FeAgGe4 (I4/mcm)

The starting structure is that of LiIrSn4 (I4/mcm), with Ir replaced by Fe, Sn replaced by Ge, and Li replaced by Ag.

VASP relaxed the atoms and the lattice in PBE, with PBE PAW potentials (Fe_pv, Ge_d, Ag), a 520 eV cutoff, Gaussian smearing of 0.1 eV and 5×5×3 k-points along the computed cell's own vectors. The spins are collinear and spin–orbit coupling is left out, so no moment has an orbital part. An atom's moment is the part within a sphere round it, so the atoms' moments needn't add up to the cell's. In a test, such moments on V to Ni lay typically 0.2 to 0.4 μB from measured ordered moments. In a test, a search of spin orders like the one below ended with antiparallel spins for three in four known antiferromagnets, and with parallel ones for seven in eight ferromagnets.

Computing times, on virtual CPUs of a shared Intel Xeon server
Method | k-points | Work | Runs | Total CPU time
PBE (VASP) | 5×5×3 | 1 cell of 24 atoms, relaxed | 8 | 5.3 h
A total includes any relaxation, mostly from another method's geometry, and further runs for band edges, spin states, other properties or references, whose cells and meshes can differ.

The PBE formation energy is against the pure elements, each relaxed by the same method, and has no fitted corrections. In a test on known compounds, such values lay typically 0.05 eV per atom from measured enthalpies, and over 0.18 in one case of ten.

The crystal is tetragonal (I4/mcm). Its 24-atom cell in POSCAR format:
FeAgGe4
1.0
6.0483 0 0
0 -6.0483 0
0 0 -11.0207
Fe Ge Ag
4 16 4
Direct
0 0 0.75
0 0 0.25
0.5 0.5 0.25
0.5 0.5 0.75
0.153 0.653 0.1506
0.653 0.847 0.1506
0.847 0.653 0.6506
0.653 0.847 0.8494
0.847 0.653 0.3494
0.347 0.847 0.3494
0.153 0.653 0.8494
0.347 0.847 0.6506
0.653 0.153 0.6506
0.153 0.347 0.6506
0.347 0.153 0.1506
0.153 0.347 0.3494
0.347 0.153 0.8494
0.847 0.347 0.8494
0.653 0.153 0.3494
0.847 0.347 0.1506
0 0 0
0 0 0.5
0.5 0.5 0.5
0.5 0.5 0

Spin moments in μB, in the same order of atoms:
PBE: 0.61 −0.61 −0.61 0.61 0.01 0.01 −0.01 −0.01 0.01 0.01 −0.01 −0.01 −0.01 −0.01 0.01 0.01 −0.01 −0.01 0.01 0.01 0.00 0.00 0.00 0.00

Net spin moment of the 24-atom cell: PBE gives 0.00 μB
Formation energy: PBE gives 0.079 eV/atom
Volume: PBE gives 16.80 Å³ per atom

In PBE the state given has antiparallel spins that cancel, and no gap or one of under 0.1 eV. Its spins started with sizes of 3 μB on Fe. The cell was doubled to hold this order. The crystal was first relaxed from a start with parallel spins, and two other patterns of signs were then tried at that geometry. The lower lay 6 meV per atom of Fe below the first state, so it was relaxed in its turn and is the one given. The first had parallel spins, with a net moment of 0.77 μB for this cell. So small a difference leaves the true order open. The relaxation kept the symmetry of the atoms and their starting spins. Any distortions of under 0.02 Å were then averaged out.

As the formation energy is positive, the crystal is unstable against its elements in this method.